Relaxed structures: CdGeN2

The outermost plane of Cd on both faces of a (11-20) film of CdGeN2 was replaced by Zn, Hg or Pb. The film has 20 atoms in its cell. They relaxed, at the in-plane lattice that an earlier step gave it.

A (11-20) film of CdGeN2, about 8 Å thick (on the ordered crystal's own axes), relaxed in PBEsol (VASP):
20
Lattice="5.7651 0 0 0 5.674 0 0 0 19.5587" pbc="T T F"
N 3.951 4.841 6.127
Cd 2.822 3.004 6.421
N 0.686 2.92 6.819
Ge 5.508 4.473 6.818
N 3.848 1.921 8.001
Cd 2.87 5.657 7.973
Ge 5.643 1.868 8.136
N 0.555 5.661 8.18
N 0.515 2.759 9.779
Cd 2.84 2.767 9.779
Ge 5.619 4.685 9.779
N 3.827 4.754 9.779
Ge 5.643 1.868 11.422
N 0.555 5.661 11.379
N 3.848 1.921 11.558
Cd 2.87 5.657 11.585
N 0.686 2.92 12.739
Ge 5.508 4.473 12.741
Cd 2.822 3.004 13.137
N 3.951 4.841 13.431

A (11-20) film of CdGeN2, about 8 Å thick (on the ordered crystal's own axes), with Zn for the outermost Cd, relaxed in PBEsol (VASP):
20
Lattice="5.7651 0 0 0 5.674 0 0 0 20.2956" pbc="T T F"
N 3.885 4.624 6.635
Zn 2.81 3.067 7.11
Ge 5.521 4.446 7.199
N 0.837 2.974 7.264
Cd 2.851 0.012 8.333
N 3.841 1.945 8.312
N 0.53 0.015 8.541
Ge 5.647 1.889 8.49
N 0.489 2.766 10.148
Cd 2.849 2.767 10.148
Ge 5.588 4.708 10.148
N 3.798 4.772 10.148
N 0.53 0.015 11.754
Ge 5.647 1.889 11.805
Cd 2.851 0.012 11.963
N 3.841 1.945 11.984
N 0.837 2.974 13.032
Ge 5.521 4.446 13.097
Zn 2.81 3.067 13.186
N 3.885 4.624 13.661

A (11-20) film of CdGeN2, about 8 Å thick (on the ordered crystal's own axes), with Hg for the outermost Cd, relaxed in PBEsol (VASP):
20
Lattice="5.7651 0 0 0 5.674 0 0 0 20.2956" pbc="T T F"
N 4.012 4.885 6.475
Hg 2.694 3.221 6.752
N 0.636 2.804 7.134
Ge 5.527 4.403 7.197
Cd 2.896 0.04 8.35
N 3.861 1.965 8.347
Ge 5.642 1.8 8.52
N 0.577 5.591 8.549
N 0.542 2.711 10.148
Cd 2.866 2.776 10.148
Ge 5.632 4.631 10.148
N 3.845 4.769 10.148
N 0.577 5.591 11.747
Ge 5.642 1.8 11.776
Cd 2.896 0.04 11.946
N 3.861 1.965 11.949
Ge 5.527 4.403 13.099
N 0.636 2.804 13.162
Hg 2.694 3.221 13.544
N 4.012 4.885 13.821

A (11-20) film of CdGeN2, about 8 Å thick (on the ordered crystal's own axes), with Pb for the outermost Cd, relaxed in PBEsol (VASP):
20
Lattice="5.7651 0 0 0 5.674 0 0 0 20.2956" pbc="T T F"
Pb 2.972 2.659 6.281
N 3.926 4.763 6.572
Ge 5.518 4.517 7.234
N 0.766 3.014 7.271
N 3.802 1.988 8.301
Cd 2.843 5.649 8.346
Ge 5.611 1.938 8.504
N 0.523 0.059 8.562
N 0.457 2.81 10.148
Cd 2.81 2.791 10.148
Ge 5.583 4.743 10.148
N 3.797 4.787 10.148
N 0.523 0.059 11.733
Ge 5.611 1.938 11.792
Cd 2.843 5.649 11.949
N 3.802 1.988 11.995
N 0.766 3.014 13.024
Ge 5.518 4.517 13.061
N 3.926 4.763 13.724
Pb 2.972 2.659 14.015
